Relaxed structures: GeSi3O8

A uniaxial stress strained GeSi3O8 along [001]. Positive strain is tensile. Indices refer to the conventional cell of the ordered crystal (C2/m). On the tetragonal axes of the simpler crystal in which Si and Ge aren't told apart, [001] is of the type <100>. The atoms and the rest of the lattice relaxed, so that the only stress is the imposed one.

GeSi3O8 (C2/m), -1% uniaxial strain along [001], relaxed in LDA (VASP):
{"group": "C2/m", "cell": {"a": 8.46, "b": 5.459, "c": 4.179, "beta": 90.41}, "sites": [["Ge", "2b", 0, 0.5, 0], ["O", "4i", 0.1551, 0.5, 0.6826], ["O", "4i", 0.1565, 0, 0.7029], ["O", "8j", 0.0981, 0.2385, 0.2017], ["Si", "2a", 0, 0, 0], ["Si", "4f", 0.25, 0.25, 0.5]]}

GeSi3O8 (C2/m), +1% uniaxial strain along [001], relaxed in LDA (VASP):
{"group": "C2/m", "cell": {"a": 8.382, "b": 5.443, "c": 4.264, "beta": 90.41}, "sites": [["Ge", "2b", 0, 0.5, 0], ["O", "4i", 0.1521, 0.5, 0.6761], ["O", "4i", 0.1539, 0, 0.6964], ["O", "8j", 0.1009, 0.2384, 0.1953], ["Si", "2a", 0, 0, 0], ["Si", "4f", 0.25, 0.25, 0.5]]}

GeSi3O8 (C2/m), +2% uniaxial strain along [001], relaxed in LDA (VASP):
{"group": "C2/m", "cell": {"a": 8.346, "b": 5.433, "c": 4.306, "beta": 90.41}, "sites": [["Ge", "2b", 0, 0.5, 0], ["O", "4i", 0.1507, 0.5, 0.6732], ["O", "4i", 0.1527, 0, 0.6935], ["O", "8j", 0.1022, 0.2383, 0.1925], ["Si", "2a", 0, 0, 0], ["Si", "4f", 0.25, 0.25, 0.5]]}

GeSi3O8 (C2/m), +2% uniaxial strain along [001], other dimensions held, relaxed in LDA (VASP):
{"group": "C2/m", "cell": {"a": 8.421, "b": 5.451, "c": 4.306, "beta": 90.42}, "sites": [["Ge", "2b", 0, 0.5, 0], ["O", "4i", 0.1521, 0.5, 0.675], ["O", "4i", 0.154, 0, 0.6948], ["O", "8j", 0.1009, 0.2383, 0.1941], ["Si", "2a", 0, 0, 0], ["Si", "4f", 0.25, 0.25, 0.5]]}
